Trigonal Sc3AsSe3Te3 from first principles

Sc3AsSe3Te3 was modelled from Bi3SbSe3Te3 (R3m; itself made from Bi2Te3 by substitution) by replacing Sb by As, then replacing Bi by Sc.

The geometry is from r2SCAN+D3(BJ) (our DFT code, 500 eV cutoff) under symmetry constraints. Single-point runs followed with the hybrid HSE06+D3(BJ) (our DFT code) and the hybrid DD-r2SCANH (our DFT code). Values from rVV10 (our DFT code) follow a separate relaxation.

Computing times, on virtual CPUs of a shared AMD EPYC server
Method | k-points | One run
r2SCAN+D3(BJ) (our DFT code) | 10×10×10 | 3.1 min on 2 CPUs
r2SCAN+D3(BJ) (VASP) | 10×10×10 | not given
rVV10 (our DFT code) | 10×10×10 | 2.3 min on 2 CPUs
HSE06+D3(BJ) (our DFT code) | 5×5×5 | 56 s on 6 CPUs
DD-r2SCANH (our DFT code) | 5×5×5 | 48 s on 8 CPUs
One run is the wall time to compute the 10-atom cell from scratch, at fixed geometry with those k-points, plus any analysis of its bands, orbitals and charges, which differs between methods. One run of DD-r2SCANH (our DFT code) leaves out the run for its permittivity.

Spin-orbit coupling is left out of the properties listed below, though the crystal holds Te. DD-r2SCANH is a dielectric-dependent global hybrid on r2SCAN, whose share of exact exchange is 1/ε∞. By the cell's electronic permittivity in r2SCAN, 1/ε∞ is 7.3%.

data_Sc3AsSe3Te3
_symmetry_space_group_name_H-M 'R3m'
_symmetry_Int_Tables_number 160
_cell_length_a 3.958
_cell_length_b 3.958
_cell_length_c 58.388
_cell_angle_alpha 90
_cell_angle_beta 90
_cell_angle_gamma 120
loop_
_atom_site_label
_atom_site_fract_x
_atom_site_fract_y
_atom_site_fract_z
Se1 0 0 0.3863
Se2 0 0 0.0013
Se3 0 0 0.8894
As1 0 0 0.8008
Te1 0 0 0.1075
Te2 0 0 0.5007
Te3 0 0 0.6106
Sc1 0 0 0.305
Sc2 0 0 0.2009
Sc3 0 0 0.6974

Property | r2SCAN+D3(BJ) | HSE06+D3(BJ) | rVV10 | DD-r2SCANH
Band gap (eV) | 0.42 | 0.71 | 0.31 | 0.67
Formation energy (eV/atom) | −1.301 | n/a | −1.092 | n/a
Volume per atom (Å³) | 26.40 | n/a | 27.33 | n/a
Harmonic-mean electron mass (m_e) | 0.737 | n/a | 0.698 | n/a
Harmonic-mean hole mass (m_e) | 0.51 | n/a | 0.34 | n/a

In r2SCAN+D3(BJ) the gap is indirect; the valence edge is mainly Te p; the conduction edge is mainly Sc d.